Relaxed structures: Y8CTe4Se3

One point defect at a time was put into Y8CTe4Se3: C-on-Se antisite; Y vacancy (13-fold site). The perfect cell has 32 atoms. Its lattice was held, and the atoms relaxed.

Y8CTe4Se3 (R-3m), relaxed in r2SCAN:
{"group": "R-3m", "cell": {"a": 8.252, "c": 20.934}, "sites": [["C", "3a", 0, 0, 0], ["Se", "9e", 0, 0.5, 0], ["Te", "3b", 0, 0, 0.5], ["Te", "9d", 0, 0.5, 0.5], ["Y", "6c", 0, 0, 0.2601], ["Y", "18h", 0.0362, 0.5181, 0.7338]]}

Y8CTe4Se3 (R-3m), relaxed in PBEsol:
{"group": "R-3m", "cell": {"a": 8.129, "c": 20.71}, "sites": [["C", "3a", 0, 0, 0], ["Se", "9e", 0, 0.5, 0], ["Te", "3b", 0, 0, 0.5], ["Te", "9d", 0, 0.5, 0.5], ["Y", "6c", 0, 0, 0.2601], ["Y", "18h", 0.0346, 0.5173, 0.7341]]}

A neutral C-on-Se antisite in Y8CTe4Se3 (R-3m), 32-atom cell, relaxed in r2SCAN:
{"group": "C2/m", "cell": {"a": 14.293, "b": 8.252, "c": 14.747, "beta": 108.85}, "sites": [["C", "2a", 0, 0, 0], ["C", "2c", 0, 0, 0.5], ["C", "2d", 0, 0.5, 0.5], ["Se", "2b", 0, 0.5, 0], ["Se", "4e", 0.25, 0.25, 0], ["Se", "4f", 0.25, 0.25, 0.5], ["Te", "4i", 0.2488, 0.5, 0.2479], ["Te", "4i", 0.2489, 0.5, 0.7409], ["Te", "8j", 0.0004, 0.2509, 0.2493], ["Y", "4i", 0.1116, 0, 0.4009], ["Y", "4i", 0.1126, 0.5, 0.4016], ["Y", "4i", 0.1153, 0, 0.8984], ["Y", "4i", 0.1333, 0.5, 0.8875], ["Y", "8j", 0.1006, 0.2463, 0.5967], ["Y", "8j", 0.1102, 0.2202, 0.1027]]}

A neutral C-on-Se antisite in Y8CTe4Se3 (R-3m), 32-atom cell, relaxed in PBEsol:
{"group": "C2/m", "cell": {"a": 14.08, "b": 8.129, "c": 14.582, "beta": 108.77}, "sites": [["C", "2a", 0, 0, 0], ["C", "2c", 0, 0, 0.5], ["C", "2d", 0, 0.5, 0.5], ["Se", "2b", 0, 0.5, 0], ["Se", "4e", 0.25, 0.25, 0], ["Se", "4f", 0.25, 0.25, 0.5], ["Te", "4i", 0.2483, 0.5, 0.2479], ["Te", "4i", 0.249, 0.5, 0.7405], ["Te", "8j", 0.0008, 0.251, 0.2497], ["Y", "4i", 0.113, 0, 0.4006], ["Y", "4i", 0.1141, 0.5, 0.4012], ["Y", "4i", 0.1157, 0, 0.8975], ["Y", "4i", 0.1328, 0.5, 0.8873], ["Y", "8j", 0.1014, 0.2464, 0.5971], ["Y", "8j", 0.1105, 0.2215, 0.1029]]}

A neutral Y vacancy (13-fold site) in Y8CTe4Se3 (R-3m), 32-atom cell, relaxed in r2SCAN:
31
Lattice="-8.2522 0 0 -4.1261 -7.1466 0 0 4.7644 13.9557" pbc="T T T"
Se -10.299 -3.583 0.024
Y -4.121 -5.041 1.411
Y -6.4 -1.069 1.386
Y -1.821 -1.058 1.411
Y -8.228 -4.778 1.551
Te -8.227 -2.372 3.493
Te -4.157 -2.364 3.462
Te -6.186 1.164 3.493
Te -2.063 1.191 3.527
Y -10.207 -3.636 5.495
Y -8.255 0.001 5.477
Y -6.487 -3.733 5.647
Y -4.136 0.338 5.647
C -8.495 -4.625 6.804
Se -6.18 -1.196 7.018
Se -2.087 -1.158 7.021
Se -0.04 2.386 7.021
Y -8.282 -2.625 8.415
Y -5.993 1.338 8.415
Y -4.119 -2.386 8.593
Te -4.016 0.036 10.417
Te -2.04 3.46 10.417
Te -6.163 3.558 10.484
Te -8.148 -0.06 10.565
Y -5.938 -1.336 12.442
Y -4.076 2.354 12.385
Y -10.498 -1.3 12.502
Y -8.249 2.594 12.502
Se -6.163 1.175 13.941
C -8.224 4.748 13.948
Se -4.099 4.75 13.941

A neutral Y vacancy (13-fold site) in Y8CTe4Se3 (R-3m), 32-atom cell, relaxed in PBEsol:
31
Lattice="-8.1289 0 0 -4.0644 -7.0398 0 0 4.6932 13.8065" pbc="T T T"
Se -10.147 -3.528 0.021
Y -4.056 -4.955 1.402
Y -6.293 -1.06 1.375
Y -1.801 -1.049 1.402
Y -8.112 -4.703 1.539
Te -4.104 -2.324 3.432
Te -8.103 -2.337 3.459
Te -6.092 1.146 3.459
Te -2.032 1.173 3.48
Y -10.068 -3.574 5.443
Y -8.137 0.004 5.417
Y -6.375 -3.676 5.581
Y -4.069 0.319 5.581
C -8.367 -4.556 6.74
Se -6.09 -1.177 6.934
Se -2.05 -1.12 6.97
Se -0.055 2.336 6.97
Y -8.151 -2.582 8.328
Y -5.904 1.31 8.328
Y -4.064 -2.347 8.498
Te -3.932 0.05 10.295
Te -2.009 3.38 10.295
Te -8.036 -0.054 10.434
Te -6.073 3.506 10.371
Y -5.846 -1.318 12.295
Y -4.024 2.323 12.256
Y -10.331 -1.278 12.365
Y -8.123 2.546 12.365
Se -6.074 1.147 13.789
C -8.105 4.679 13.797
Se -4.031 4.687 13.789
